Relaxed structures: Ge7Si3

One point defect at a time was put into Ge7Si3: Ge-on-Si antisite (site 2 of 3); Ge interstitial. The perfect cell has 30 atoms. Its lattice was held, and the atoms relaxed.

A neutral Ge-on-Si antisite (site 2 of 3) in Ge7Si3 (Cm), 30-atom cell, relaxed in PBEsol (GPAW):
30
Lattice="0 -6.8691 0 -5.9488 -3.4346 0 1.9829 -1.1449 -16.1796" pbc="T T T"
Ge -3.966 -9.162 -15.363
Ge -1.985 -5.723 -15.359
Ge 0.003 -2.288 -15.363
Ge -3.966 -9.162 -12.913
Ge -1.986 -5.723 -12.91
Ge 0.003 -2.288 -12.913
Ge -3.967 -6.874 -12.07
Ge -0.005 -6.866 -12.07
Ge -1.979 -3.431 -12.07
Si -3.967 -6.905 -9.667
Si -0.031 -6.851 -9.668
Si -1.953 -3.416 -9.667
Si -1.983 -8.013 -8.924
Ge -3.966 -4.579 -8.921
Si -0.001 -4.579 -8.924
Ge -1.982 -8.014 -6.515
Ge -3.965 -4.58 -6.473
Ge 0.001 -4.58 -6.515
Ge -3.965 -9.152 -5.657
Ge -1.977 -5.728 -5.656
Ge -0.005 -2.294 -5.657
Si -3.965 -9.155 -3.26
Si -1.98 -5.726 -3.26
Si -0.003 -2.293 -3.26
Ge -3.966 -6.867 -2.478
Ge 0.002 -6.87 -2.483
Ge -1.985 -3.436 -2.478
Ge -3.966 -6.868 -0.019
Ge 0.002 -6.87 -0.026
Ge -1.984 -3.435 -0.019

A neutral Ge interstitial in Ge7Si3 (Cm), 30-atom cell, relaxed in PBEsol (GPAW):
31
Lattice="0 -6.8691 0 -5.9488 -3.4346 0 1.9829 -1.1449 -16.1796" pbc="T T T"
Ge -2.092 -8.027 -16.086
Ge -0.109 -4.604 -16.139
Ge 1.858 -8.019 -16.01
Ge -2.078 -5.737 -15.275
Ge 1.867 -5.708 -15.258
Ge -0.132 -2.331 -15.268
Ge -4.067 -9.166 -12.829
Ge -2.067 -5.742 -12.847
Ge -0.104 -2.314 -12.836
Ge -4.055 -6.871 -12.024
Ge -0.091 -6.892 -12.011
Ge -2.088 -3.457 -12.019
Si -4.043 -6.861 -9.638
Si -0.081 -6.881 -9.624
Si -2.078 -3.452 -9.632
Si -2.073 -8.033 -8.952
Si -0.073 -4.572 -8.961
Si -4.053 -4.585 -8.881
Ge -2.059 -8.055 -6.551
Ge -0.024 -4.545 -6.566
Ge -4.08 -4.561 -6.47
Ge -2.037 -5.703 -5.787
Ge -4.055 -9.149 -5.613
Ge -0.09 -2.293 -5.602
Ge -2.147 -7.242 -3.683
Si -0.826 -5.004 -3.651
Si -4.175 -9.156 -3.196
Si -0.168 -2.32 -3.185
Ge -2.161 -3.442 -2.4
Ge -0.008 -6.979 -2.257
Ge -4.167 -6.896 -2.331
